Relaxed structures from a DFT study of interstitial O in HfS2 (P-3m1)

They can include metastable forms and reference structures, such as a clean host or a free molecule. Learned potentials proposed many of the starting structures, and made any amorphous part.

A periodic cell (Hf18OS36, charge -2), relaxed in r2SCAN+rVV10:
55
Lattice="10.8913 0 0 5.4457 9.4321 0 0 0 11.7602" pbc="T T T"
Hf 10.887 0.004 0.972
S 3.658 2.121 1.402
S 7.227 2.124 1.405
S 5.445 5.205 1.4
S 9.078 5.249 1.4
S 12.685 5.255 1.408
S 10.887 8.364 1.415
S 10.889 2.454 1.561
S 7.563 8.213 1.557
S 14.214 8.211 1.567
O 10.892 0.003 2.936
S 2.128 1.224 4.306
S 8.778 1.223 4.316
S 5.453 6.982 4.313
S 5.454 1.068 4.457
S 3.658 4.181 4.464
S 7.261 4.188 4.478
S 10.895 4.23 4.473
S 9.116 7.315 4.469
S 12.682 7.317 4.47
Hf 0.008 0 4.897
Hf 1.822 3.137 5.89
Hf 5.454 3.138 5.901
Hf 9.083 3.133 5.905
Hf 3.642 6.301 5.894
Hf 7.256 6.301 5.901
Hf 10.894 6.285 5.909
Hf 9.079 9.43 5.885
Hf 12.724 9.43 5.893
S 10.903 1.884 7.008
S 7.093 8.496 7.012
S 14.699 8.483 7.029
S 9.074 5.235 7.338
S 12.727 5.23 7.331
S 10.893 8.401 7.331
S 3.635 2.094 7.353
S 7.274 2.091 7.36
S 5.455 5.245 7.353
S 5.447 1.033 10.303
S 3.614 4.206 10.303
S 7.269 4.201 10.295
S 10.886 4.189 10.275
S 9.067 7.345 10.276
S 12.703 7.343 10.282
S 9.251 0.943 10.627
S 1.642 0.952 10.605
S 5.438 7.55 10.623
Hf 3.617 0.006 11.742
Hf 5.449 3.15 11.723
Hf 9.086 3.141 11.735
Hf 12.697 3.135 11.738
Hf 7.257 6.303 11.73
Hf 10.885 6.29 11.731
Hf 14.52 6.298 11.742
Hf 7.263 0.006 11.751

A periodic cell (Hf18OS36), relaxed in r2SCAN+rVV10:
55
Lattice="10.8913 0 0 5.4457 9.4321 0 0 0 11.7602" pbc="T T T"
Hf 10.905 6.296 0.005
Hf 7.234 0.004 0.073
Hf 9.113 3.135 0.071
Hf 7.271 6.322 0.06
Hf 14.504 6.265 0.073
Hf 16.265 9.393 0.332
S 3.628 2.099 1.326
S 12.693 5.144 1.37
S 10.8 8.428 1.367
S 7.255 2.122 1.486
S 10.924 2.2 1.519
S 5.459 5.232 1.482
S 9.113 5.266 1.465
S 7.363 8.363 1.514
S 14.445 8.347 1.602
S 1.804 1.039 4.489
S 9.044 1.04 4.491
S 5.411 1.052 4.519
S 3.616 4.152 4.522
S 7.237 4.172 4.5
S 10.858 4.186 4.497
S 5.424 7.308 4.497
S 9.058 7.304 4.5
S 12.679 7.315 4.503
Hf 9.057 3.128 5.937
Hf 12.652 3.137 5.906
Hf 5.465 3.152 5.941
Hf 7.241 6.27 5.942
Hf 14.496 6.273 5.938
Hf 9.049 9.385 5.904
Hf 12.687 9.412 5.932
Hf 16.307 9.415 5.901
Hf 10.871 6.27 5.952
S 7.227 8.369 7.346
S 3.592 2.068 7.408
S 7.249 2.076 7.373
S 10.863 2.069 7.35
S 5.426 5.234 7.376
S 9.054 5.22 7.369
S 12.685 5.213 7.367
S 10.864 8.373 7.363
S 14.506 8.37 7.36
S 2.424 1.399 9.585
S 5.594 1.082 10.315
S 10.867 4.179 10.3
S 3.729 4.311 10.316
S 9.052 7.329 10.299
S 7.308 4.22 10.368
S 12.732 7.357 10.373
S 9.169 1.012 10.466
S 5.453 7.445 10.467
O 1.564 0.919 11.136
Hf 3.547 0.085 11.548
Hf 1.845 3.031 11.54
Hf 5.496 3.174 11.754

A periodic cell (Hf36OS72, charge -2), relaxed in r2SCAN+rVV10:
109
Lattice="10.8913 -6.2881 -5.8801 0 12.5762 -5.8801 10.8913 6.2881 5.8801" pbc="T T T"
Hf 10.89 6.29 -10.775
O 10.89 6.29 -8.823
S 10.89 3.836 -7.47
S 8.764 7.515 -7.472
S 13.017 7.516 -7.472
S 10.891 -2.097 -7.318
S 9.059 1.009 -7.325
S 12.724 1.008 -7.323
S 7.212 4.166 -7.318
S 14.568 4.168 -7.317
S 5.401 7.344 -7.324
S 16.382 7.345 -7.327
S 3.627 10.486 -7.315
S 7.233 10.516 -7.326
S 10.891 10.535 -7.317
S 14.55 10.515 -7.328
S 18.151 10.484 -7.317
Hf 10.891 6.291 -6.871
Hf 9.078 -3.154 -5.871
Hf 12.705 -3.156 -5.872
Hf 7.268 0.004 -5.884
Hf 10.89 0.001 -5.883
Hf 14.513 -0.001 -5.882
Hf 9.075 3.158 -5.892
Hf 12.704 3.158 -5.892
Hf 3.635 6.298 -5.882
Hf 7.271 6.283 -5.893
Hf 14.513 6.287 -5.894
Hf 18.146 6.303 -5.883
Hf 1.805 9.441 -5.87
Hf 5.445 9.434 -5.882
Hf 9.084 9.425 -5.894
Hf 12.699 9.426 -5.894
Hf 16.334 9.432 -5.882
Hf 19.973 9.441 -5.87
Hf 7.254 12.569 -5.884
Hf 14.527 12.566 -5.885
Hf 18.159 12.584 -5.871
S 9.235 5.334 -4.752
S 12.548 5.336 -4.754
S 10.892 8.2 -4.756
S 14.519 2.097 -4.45
S 5.447 5.239 -4.45
S 16.337 5.241 -4.451
S 9.076 11.527 -4.453
S 12.704 11.529 -4.453
S 9.057 -1.005 -4.441
S 12.722 -1.006 -4.441
S 7.259 2.101 -4.45
S 10.89 2.099 -4.448
S 3.658 8.352 -4.44
S 7.262 8.383 -4.447
S 14.519 8.385 -4.445
S 18.122 8.353 -4.438
S 5.488 11.525 -4.441
S 16.291 11.521 -4.44
S 10.891 -3.832 -4.293
S 2.126 11.353 -4.295
S 19.655 11.352 -4.293
S 5.444 1.05 -1.438
S 16.337 1.048 -1.438
S 9.082 1.063 -1.431
S 12.699 1.063 -1.43
S 3.629 4.19 -1.436
S 7.275 4.206 -1.448
S 10.888 4.201 -1.443
S 14.506 4.205 -1.448
S 18.155 4.193 -1.434
S 5.461 7.339 -1.43
S 9.085 7.334 -1.445
S 12.697 7.336 -1.445
S 16.319 7.339 -1.432
S 7.267 10.47 -1.425
S 10.89 10.46 -1.449
S 14.514 10.469 -1.43
S 9.078 13.628 -1.434
S 12.704 13.627 -1.434
S 1.655 0.957 -1.134
S 20.125 0.957 -1.13
S 10.889 16.956 -1.128
Hf 3.619 0.012 0.008
Hf 10.889 0.012 0.005
Hf 5.451 3.148 -0.013
Hf 9.075 3.148 -0.004
Hf 12.703 3.149 -0.004
Hf 16.331 3.148 -0.014
Hf 7.265 6.294 -0.004
Hf 10.891 6.29 -0.005
Hf 14.516 6.295 -0.004
Hf 5.451 9.427 0.008
Hf 9.077 9.428 -0.003
Hf 12.706 9.43 -0.003
Hf 16.326 9.428 0.007
Hf 10.891 12.568 -0.012
S 3.675 2.127 1.435
S 7.266 2.111 1.423
S 10.89 2.119 1.442
S 14.514 2.111 1.419
S 18.107 2.125 1.433
S 5.466 5.239 1.422
S 9.083 5.246 1.434
S 12.699 5.247 1.434
S 16.317 5.24 1.42
S 7.277 8.378 1.446
S 10.892 8.377 1.435
S 14.504 8.377 1.447
S 9.082 11.515 1.422
S 12.698 11.515 1.424
S 10.889 14.619 1.433

A periodic cell (Hf36OS72), relaxed in r2SCAN+rVV10:
109
Lattice="10.8913 -6.2881 -5.8801 0 12.5762 -5.8801 10.8913 6.2881 5.8801" pbc="T T T"
Hf 10.841 6.261 -11.473
S 10.869 -2.118 -7.38
S 3.598 10.476 -7.38
S 9.094 1.064 -7.319
S 12.737 1.065 -7.323
S 7.276 4.203 -7.287
S 10.914 4.204 -7.314
S 14.542 4.199 -7.314
S 5.467 7.347 -7.319
S 12.722 7.348 -7.316
S 16.348 7.346 -7.321
S 9.097 7.35 -7.313
S 7.288 10.5 -7.324
S 10.904 10.497 -7.315
S 14.535 10.487 -7.322
S 18.176 10.495 -7.298
Hf 7.294 -0.005 -5.893
Hf 10.937 -0.021 -5.911
Hf 5.498 3.177 -5.862
Hf 9.121 3.151 -5.869
Hf 12.731 3.151 -5.883
Hf 3.642 6.321 -5.892
Hf 7.287 6.326 -5.868
Hf 10.909 6.299 -5.878
Hf 14.533 6.293 -5.885
Hf 12.715 9.444 -5.885
Hf 16.346 9.439 -5.885
Hf 5.449 9.485 -5.912
Hf 9.092 9.452 -5.884
Hf 9.112 -3.158 -5.848
Hf 1.82 9.471 -5.849
S 12.737 -1.148 -4.562
S 5.371 11.608 -4.563
S 9.109 -1.029 -4.46
S 10.925 2.072 -4.458
S 3.662 8.406 -4.46
S 7.254 8.428 -4.458
S 14.531 8.392 -4.454
S 10.927 -4.092 -4.407
S 7.293 2.099 -4.449
S 14.541 2.116 -4.44
S 12.721 5.249 -4.447
S 5.463 5.27 -4.448
S 9.1 5.256 -4.443
S 16.357 5.259 -4.45
S 10.904 8.395 -4.448
S 18.156 8.388 -4.445
S 1.918 11.513 -4.409
S 9.102 11.537 -4.442
S 12.731 11.539 -4.448
S 16.34 11.533 -4.445
S 19.89 11.486 -4.336
S 2.425 1.401 -2.214
S 5.598 1.091 -1.497
S 7.323 4.231 -1.458
S 10.917 4.197 -1.452
S 3.742 4.304 -1.497
S 9.091 7.359 -1.451
S 12.726 1.049 -1.446
S 9.122 1.063 -1.433
S 16.367 1.051 -1.434
S 14.551 4.193 -1.45
S 18.176 4.186 -1.428
S 5.479 7.369 -1.434
S 12.741 7.358 -1.446
S 16.347 7.37 -1.411
S 7.27 10.498 -1.444
S 10.906 10.508 -1.449
S 14.553 10.475 -1.412
S 12.711 13.649 -1.427
S 9.094 13.652 -1.435
S 20.049 1.004 -1.345
S 10.893 16.865 -1.346
O 1.575 0.918 -0.665
Hf 3.565 0.098 -0.266
Hf 1.866 3.042 -0.269
Hf 5.5 3.176 -0.055
Hf 7.268 0.02 0.011
Hf 10.9 0.011 0.002
Hf 14.529 0.006 -0.006
Hf 18.148 0.014 0.012
Hf 12.727 3.141 -0.019
Hf 16.364 3.148 0.002
Hf 9.102 3.152 -0.006
Hf 3.65 6.287 0.012
Hf 7.278 6.31 -0.005
Hf 10.904 6.297 -0.035
Hf 14.539 6.265 -0.033
Hf 5.457 9.434 0.002
Hf 9.084 9.454 -0.017
Hf 12.695 9.461 -0.032
Hf 7.27 12.583 -0.006
Hf 10.906 12.601 0.003
Hf 9.085 15.712 0.011
S 3.646 2.108 1.28
S 7.28 2.127 1.428
S 10.923 2.115 1.432
S 14.536 2.103 1.423
S 18.159 2.108 1.448
S 5.481 5.243 1.428
S 12.722 5.247 1.401
S 9.108 5.262 1.419
S 16.352 5.25 1.421
S 7.291 8.405 1.432
S 10.905 8.397 1.401
S 9.088 11.54 1.424
S 12.72 11.539 1.422
S 10.904 14.676 1.449
S 14.513 8.38 1.474

A periodic cell (Hf18OS36, charge -2), relaxed in r2SCAN+rVV10:
55
Lattice="10.8913 0 0 5.4457 9.4321 0 0 0 11.7602" pbc="T T T"
Hf 7.262 0.027 0.028
Hf 3.65 6.281 0.026
Hf 10.883 6.285 0.022
Hf 0.182 0.106 0.31
Hf 3.449 0.102 0.296
Hf 1.814 2.938 0.291
O 1.82 1.052 1.143
S 7.266 2.148 1.326
S 5.491 5.22 1.323
S 9.04 5.219 1.318
S 10.536 2.306 1.54
S 12.707 5.246 1.485
S 7.262 7.972 1.538
S 10.896 8.384 1.486
S 14.517 8.383 1.49
S 3.987 2.303 1.553
S 1.816 1.047 4.458
S 5.453 1.047 4.466
S 9.07 1.044 4.468
S 3.63 4.198 4.471
S 7.261 4.192 4.451
S 10.893 4.199 4.472
S 5.439 7.332 4.469
S 9.081 7.332 4.471
S 12.707 7.333 4.47
Hf 3.631 0.001 5.895
Hf 1.816 3.14 5.899
Hf 5.447 3.144 5.889
Hf 9.073 3.143 5.889
Hf 7.259 6.285 5.889
Hf 10.895 6.291 5.904
Hf 14.518 6.29 5.904
Hf 5.446 9.431 5.897
Hf 12.705 9.424 5.898
S 3.636 2.096 7.321
S 7.259 2.091 7.323
S 10.886 2.096 7.32
S 5.444 5.238 7.326
S 9.075 5.239 7.324
S 12.707 5.234 7.331
S 7.263 8.38 7.318
S 10.888 8.386 7.331
S 14.523 8.385 7.329
S 7.254 4.187 10.141
S 1.812 1.046 10.248
S 5.365 0.96 10.376
S 9.157 0.962 10.38
S 3.517 4.167 10.376
S 11.007 4.17 10.371
S 12.71 7.34 10.355
S 5.412 7.451 10.381
S 9.114 7.451 10.372
Hf 5.445 3.143 11.583
Hf 9.072 3.156 11.571
Hf 7.27 6.274 11.572

A periodic cell (Hf18OS36), relaxed in r2SCAN+rVV10:
55
Lattice="10.8913 0 0 5.4457 9.4321 0 0 0 11.7602" pbc="T T T"
Hf 7.292 6.378 0.028
Hf 10.94 6.281 0.053
Hf 10.962 0.178 0.227
O 11.756 1.926 1.147
S 3.773 2.089 1.426
S 7.306 2.105 1.429
S 9.089 5.249 1.391
S 12.768 5.198 1.427
S 5.499 5.255 1.432
S 10.947 8.386 1.437
S 7.351 8.414 1.486
S 14.521 8.352 1.469
S 10.148 2.051 1.767
S 1.804 0.999 4.462
S 5.468 0.99 4.472
S 9.063 0.98 4.54
S 3.639 4.145 4.455
S 7.285 4.133 4.465
S 10.888 4.136 4.471
S 5.452 7.298 4.469
S 9.091 7.283 4.45
S 12.714 7.296 4.477
Hf 1.824 3.096 5.89
Hf 5.452 3.094 5.884
Hf 9.083 3.092 5.932
Hf 3.638 6.235 5.892
Hf 7.272 6.239 5.878
Hf 10.903 6.235 5.888
Hf 5.453 9.376 5.935
Hf 9.079 9.382 5.876
Hf 12.705 9.373 5.954
S 3.639 2.044 7.312
S 7.252 2.057 7.349
S 10.915 2.051 7.343
S 5.46 5.192 7.314
S 9.084 5.202 7.33
S 12.715 5.189 7.324
S 7.282 8.324 7.326
S 10.875 8.323 7.337
S 14.533 8.313 7.354
S 1.889 1.017 10.313
S 9.172 1.038 10.343
S 5.525 1.054 10.313
S 3.733 4.222 10.296
S 7.221 4.278 10.272
S 9.147 7.331 10.335
S 12.747 7.334 10.338
S 10.966 4.146 10.372
S 5.499 7.464 10.415
Hf 9.004 3.211 11.573
Hf 3.703 0.013 11.718
Hf 1.994 3.164 11.716
Hf 5.509 3.17 11.756
Hf 3.715 6.352 11.75
Hf 12.754 9.426 11.754

A periodic cell (Hf18OS36), relaxed in HSE06:
55
Lattice="10.8913 0 0 5.4457 9.4321 0 0 0 11.7602" pbc="T T T"
Hf 5.495 3.171 0.002
Hf 10.905 6.296 0.006
Hf 7.23 0.004 0.082
Hf 9.106 3.135 0.072
Hf 3.621 6.261 0.076
Hf 7.271 6.316 0.076
Hf 16.26 9.385 0.379
S 3.635 2.099 1.344
S 12.692 5.146 1.383
S 10.801 8.419 1.384
S 7.258 2.118 1.493
S 10.924 2.204 1.536
S 5.463 5.228 1.492
S 9.117 5.262 1.472
S 7.373 8.358 1.537
S 14.43 8.332 1.618
S 1.797 1.04 4.474
S 5.417 1.046 4.489
S 9.047 1.037 4.477
S 3.614 4.167 4.492
S 7.24 4.181 4.483
S 10.861 4.187 4.483
S 5.42 7.315 4.48
S 9.058 7.312 4.483
S 12.679 7.321 4.488
Hf 5.449 3.145 5.918
Hf 9.055 3.129 5.916
Hf 12.666 3.138 5.894
Hf 7.238 6.279 5.918
Hf 10.87 6.276 5.933
Hf 14.497 6.275 5.92
Hf 9.051 9.401 5.89
Hf 12.684 9.419 5.916
Hf 16.309 9.416 5.899
S 10.869 2.077 7.337
S 9.05 5.223 7.349
S 7.234 8.376 7.337
S 10.863 8.379 7.349
S 14.501 8.373 7.346
S 3.606 2.079 7.364
S 7.242 2.082 7.354
S 5.425 5.231 7.353
S 12.686 5.218 7.352
S 2.381 1.373 9.68
S 5.589 1.08 10.324
S 10.873 4.176 10.31
S 3.728 4.299 10.325
S 9.052 7.329 10.31
S 7.312 4.222 10.375
S 12.738 7.355 10.38
S 9.177 0.996 10.489
S 5.452 7.448 10.489
O 1.562 0.904 11.144
Hf 3.563 0.07 11.584
Hf 1.845 3.051 11.583

A periodic cell (Hf18OS36, charge -2), relaxed in HSE06:
55
Lattice="10.8913 0 0 5.4457 9.4321 0 0 0 11.7602" pbc="T T T"
Hf 10.891 0.005 0.98
S 3.659 2.12 1.389
S 7.232 2.124 1.393
S 5.449 5.211 1.389
S 9.082 5.249 1.387
S 12.687 5.254 1.394
S 10.889 8.365 1.399
S 10.891 2.463 1.556
S 7.572 8.209 1.553
S 14.208 8.208 1.559
O 0.001 0.003 2.937
S 2.133 1.228 4.314
S 8.768 1.227 4.321
S 5.45 6.974 4.319
S 5.451 1.066 4.469
S 3.655 4.181 4.48
S 7.257 4.186 4.491
S 10.894 4.226 4.485
S 9.112 7.316 4.48
S 12.681 7.319 4.482
Hf 0.005 0 4.892
Hf 1.819 3.136 5.906
Hf 5.451 3.135 5.911
Hf 9.082 3.13 5.917
Hf 3.64 6.303 5.909
Hf 7.256 6.3 5.913
Hf 10.893 6.285 5.924
Hf 9.077 9.429 5.9
Hf 12.721 9.431 5.906
S 10.901 1.877 7.012
S 7.083 8.499 7.014
S 14.703 8.491 7.031
S 9.072 5.234 7.345
S 12.725 5.229 7.341
S 10.895 8.401 7.341
S 3.633 2.092 7.363
S 7.27 2.092 7.369
S 5.452 5.241 7.36
S 5.446 1.036 10.293
S 3.615 4.206 10.293
S 7.271 4.202 10.287
S 10.889 4.192 10.267
S 9.073 7.345 10.266
S 12.704 7.343 10.274
S 1.636 0.947 10.602
S 9.26 0.94 10.621
S 5.441 7.558 10.622
Hf 3.618 0.006 11.727
Hf 7.265 0.009 11.734
Hf 9.088 3.14 11.721
Hf 12.698 3.134 11.724
Hf 5.45 3.152 11.709
Hf 7.262 6.305 11.717
Hf 10.886 6.291 11.722
Hf 14.523 6.299 11.728

A periodic cell (Hf18OS36), relaxed in DD-RSH-CAM:
55
Lattice="10.8913 0 0 5.4457 9.4321 0 0 0 11.7602" pbc="T T T"
Hf 10.911 6.297 0.007
Hf 7.237 0.007 0.083
Hf 9.112 3.137 0.064
Hf 3.626 6.267 0.079
Hf 7.275 6.314 0.071
Hf 16.27 9.394 0.37
S 3.644 2.105 1.35
S 12.699 5.15 1.389
S 10.809 8.421 1.389
S 7.266 2.123 1.492
S 10.931 2.205 1.538
S 5.468 5.231 1.493
S 9.12 5.262 1.472
S 7.376 8.362 1.536
S 14.44 8.339 1.619
S 1.795 1.035 4.472
S 5.411 1.047 4.489
S 9.04 1.035 4.477
S 3.608 4.165 4.492
S 7.23 4.177 4.478
S 10.855 4.187 4.478
S 5.419 7.311 4.472
S 9.049 7.307 4.475
S 12.675 7.314 4.482
Hf 5.442 3.145 5.927
Hf 9.048 3.134 5.915
Hf 12.659 3.136 5.896
Hf 7.234 6.273 5.916
Hf 10.862 6.276 5.93
Hf 14.496 6.274 5.918
Hf 9.049 9.394 5.892
Hf 12.676 9.411 5.917
Hf 16.306 9.41 5.897
S 10.858 2.072 7.339
S 7.23 8.369 7.34
S 14.497 8.371 7.35
S 3.597 2.073 7.367
S 7.239 2.076 7.357
S 5.421 5.231 7.362
S 9.045 5.225 7.356
S 12.681 5.22 7.353
S 10.858 8.373 7.356
S 2.361 1.362 9.696
S 5.591 1.081 10.319
S 10.882 4.18 10.303
S 3.731 4.301 10.322
S 9.059 7.333 10.309
S 7.319 4.224 10.368
S 12.743 7.358 10.378
S 9.185 0.999 10.478
S 5.46 7.453 10.482
O 1.581 0.914 11.154
Hf 3.567 0.073 11.586
Hf 1.848 3.054 11.587
Hf 5.495 3.171 11.758

A periodic cell (Hf18OS36, charge -2), relaxed in DD-RSH-CAM:
55
Lattice="10.8913 0 0 5.4457 9.4321 0 0 0 11.7602" pbc="T T T"
Hf 10.891 0.005 0.995
S 3.66 2.12 1.39
S 7.233 2.125 1.394
S 5.45 5.212 1.389
S 9.08 5.248 1.388
S 12.688 5.254 1.395
S 10.889 8.366 1.401
S 10.89 2.468 1.561
S 7.577 8.206 1.558
S 14.204 8.206 1.564
O 0.001 0.003 2.937
S 2.137 1.23 4.308
S 8.763 1.23 4.316
S 5.45 6.969 4.314
S 5.45 1.065 4.466
S 3.655 4.181 4.478
S 7.257 4.186 4.491
S 10.894 4.225 4.485
S 9.111 7.316 4.479
S 12.68 7.319 4.481
Hf 0.004 0 4.878
Hf 7.275 0 5.908
Hf 1.818 3.135 5.908
Hf 5.451 3.134 5.911
Hf 9.082 3.129 5.92
Hf 3.639 6.304 5.911
Hf 7.256 6.301 5.915
Hf 10.892 6.285 5.928
Hf 9.076 9.429 5.902
S 10.902 1.87 7.012
S 7.077 8.503 7.013
S 14.709 8.495 7.028
S 12.726 5.228 7.347
S 10.895 8.402 7.347
S 3.633 2.091 7.368
S 7.269 2.092 7.373
S 5.452 5.239 7.363
S 9.071 5.233 7.351
S 5.446 1.035 10.287
S 3.615 4.206 10.288
S 7.272 4.203 10.281
S 10.889 4.192 10.264
S 9.073 7.345 10.261
S 12.704 7.343 10.271
S 1.629 0.943 10.604
S 9.266 0.936 10.622
S 5.442 7.566 10.623
Hf 3.617 0.007 11.724
Hf 7.266 0.011 11.732
Hf 9.088 3.139 11.719
Hf 12.698 3.133 11.721
Hf 5.451 3.152 11.705
Hf 7.261 6.306 11.715
Hf 10.886 6.291 11.722
Hf 14.524 6.299 11.726

A periodic cell (Hf18OS36), relaxed in r2SCAN+rVV10:
55
Lattice="10.8913 0 0 5.4457 9.4321 0 0 0 11.7602" pbc="T T T"
Hf 10.912 6.301 0.006
Hf 7.23 0.006 0.075
Hf 9.111 3.138 0.069
Hf 3.625 6.259 0.068
Hf 7.277 6.323 0.072
Hf 16.257 9.38 0.377
S 3.644 2.103 1.352
S 12.698 5.155 1.387
S 10.813 8.42 1.391
S 7.264 2.119 1.488
S 10.92 2.196 1.539
S 5.468 5.234 1.485
S 9.12 5.265 1.468
S 7.366 8.36 1.544
S 14.429 8.33 1.609
S 1.79 1.041 4.471
S 5.418 1.039 4.481
S 9.044 1.037 4.472
S 3.611 4.167 4.487
S 7.239 4.178 4.485
S 10.861 4.181 4.483
S 5.413 7.315 4.487
S 9.063 7.316 4.486
S 12.671 7.323 4.489
Hf 5.444 3.137 5.911
Hf 9.055 3.123 5.915
Hf 12.668 3.137 5.893
Hf 7.24 6.279 5.918
Hf 10.868 6.268 5.934
Hf 14.485 6.27 5.92
Hf 9.048 9.408 5.887
Hf 12.684 9.422 5.914
Hf 16.302 9.422 5.899
S 10.87 2.081 7.338
S 5.422 5.225 7.345
S 7.23 8.379 7.332
S 10.86 8.378 7.342
S 14.498 8.37 7.346
S 3.606 2.082 7.36
S 7.238 2.085 7.353
S 9.047 5.216 7.35
S 12.68 5.211 7.356
S 2.358 1.359 9.707
S 5.584 1.082 10.324
S 10.886 4.176 10.315
S 3.729 4.293 10.324
S 9.059 7.342 10.313
S 7.318 4.228 10.375
S 12.742 7.357 10.374
S 9.183 1.001 10.483
S 5.459 7.449 10.48
O 1.566 0.904 11.162
Hf 3.565 0.07 11.599
Hf 1.848 3.051 11.597
Hf 5.498 3.173 11.759
